Relaxed structures: GeP

In a sheet of GeP, a fraction x of the P atoms was replaced by As. Every composition used one cell of 12 atoms with 6 of these sites, and the atoms and the in-plane lattice relaxed.

A sheet of GeP, relaxed in revPBE (SIESTA):
12
Lattice="0.6264 -3.6577 0 10.424 3.6676 0 0 0 17.9527" pbc="T T F"
P 8.276 1.417 6.461
P 5.272 -0.98 7.178
P 0.874 0.15 7.217
Ge 7.588 -0.583 7.604
Ge 10.223 1.751 7.823
Ge 4.558 0.781 8.667
Ge 2.138 0.366 9.285
Ge 7.523 -0.594 10.13
Ge 10.158 1.74 10.349
P 5.822 0.997 10.736
P 2.05 -1.531 10.775
P 9.47 -0.261 11.492

A sheet of Ge3AsP2, relaxed in PBE (GPAW):
12
Lattice="0.6268 -3.6601 0 10.3636 3.6585 0 0 0 18.0452" pbc="T T F"
As 8.245 1.412 6.417
P 5.229 -0.988 7.237
P 0.889 0.152 7.337
Ge 7.517 -0.596 7.646
Ge 10.2 1.747 7.911
Ge 4.525 0.775 8.694
Ge 2.161 0.37 9.349
Ge 7.464 -0.605 10.133
Ge 10.07 1.724 10.401
P 5.79 0.992 10.72
As 2.084 -1.527 10.936
P 9.373 -0.279 11.49

A sheet of Ge3AsP2, relaxed in revPBE (SIESTA):
12
Lattice="0.6368 -3.7184 0 10.5439 3.7193 0 0 0 18.0452" pbc="T T F"
As 8.39 1.437 6.379
P 5.323 -1.002 7.215
P 0.908 0.156 7.312
Ge 7.64 -0.605 7.623
Ge 10.387 1.779 7.893
Ge 4.611 0.79 8.692
Ge 2.201 0.377 9.353
Ge 7.591 -0.614 10.148
Ge 10.235 1.753 10.421
P 5.896 1.01 10.746
As 2.111 -1.552 10.969
P 9.527 -0.282 11.519

A sheet of Ge2AsP, relaxed in revPBE (SIESTA):
12
Lattice="0.6419 -3.7484 0 10.6312 3.7498 0 0 0 18.0791" pbc="T T F"
As 8.434 1.444 6.421
P 5.384 -1.007 7.232
P 0.881 0.151 7.292
Ge 7.699 -0.611 7.671
Ge 10.463 1.792 7.892
Ge 4.626 0.792 8.686
Ge 2.204 0.377 9.313
Ge 7.691 -0.612 10.201
Ge 10.35 1.772 10.419
As 2.145 -1.562 10.929
As 5.901 1.01 10.897
P 9.662 -0.275 11.521

A sheet of Ge6As5P, relaxed in PBE (GPAW):
12
Lattice="0.6398 -3.7363 0 10.5739 3.7337 0 0 0 18.1468" pbc="T T F"
As 8.333 1.427 6.53
As 0.891 0.153 7.215
P 5.358 -1.005 7.314
Ge 7.639 -0.615 7.755
Ge 10.362 1.774 7.92
Ge 4.607 0.789 8.736
Ge 2.222 0.381 9.326
Ge 7.62 -0.618 10.243
Ge 10.346 1.772 10.41
As 2.159 -1.553 10.891
As 5.859 1.003 10.906
As 9.645 -0.271 11.632

A sheet of Ge6As5P, relaxed in revPBE (SIESTA):
12
Lattice="0.6528 -3.812 0 10.7943 3.8104 0 0 0 18.1468" pbc="T T F"
As 8.497 1.455 6.5
As 0.91 0.156 7.179
P 5.474 -1.024 7.29
Ge 7.785 -0.629 7.74
Ge 10.581 1.812 7.895
Ge 4.706 0.806 8.729
Ge 2.274 0.389 9.328
Ge 7.774 -0.631 10.269
Ge 10.567 1.81 10.428
As 2.203 -1.585 10.918
As 5.982 1.024 10.94
As 9.849 -0.275 11.666

A sheet of GeAs, relaxed in PBE (GPAW):
12
Lattice="0.6446 -3.7639 0 10.6179 3.7555 0 0 0 18.1807" pbc="T T F"
As 8.42 1.442 6.542
As 5.324 -1.025 7.224
As 0.918 0.157 7.277
Ge 7.704 -0.618 7.738
Ge 10.431 1.786 7.955
Ge 4.598 0.787 8.776
Ge 2.224 0.381 9.404
Ge 7.653 -0.627 10.226
Ge 10.381 1.778 10.443
As 5.905 1.011 10.904
As 2.143 -1.57 10.957
As 9.665 -0.282 11.639

A sheet of GeAs, relaxed in revPBE (SIESTA):
12
Lattice="0.6582 -3.8435 0 10.8529 3.8366 0 0 0 18.1807" pbc="T T F"
As 8.606 1.474 6.508
As 5.445 -1.046 7.193
As 0.936 0.16 7.245
Ge 7.869 -0.63 7.715
Ge 10.667 1.827 7.934
Ge 4.698 0.805 8.77
Ge 2.275 0.39 9.41
Ge 7.817 -0.639 10.247
Ge 10.615 1.818 10.466
As 6.037 1.034 10.936
As 2.186 -1.604 10.988
As 9.878 -0.287 11.672
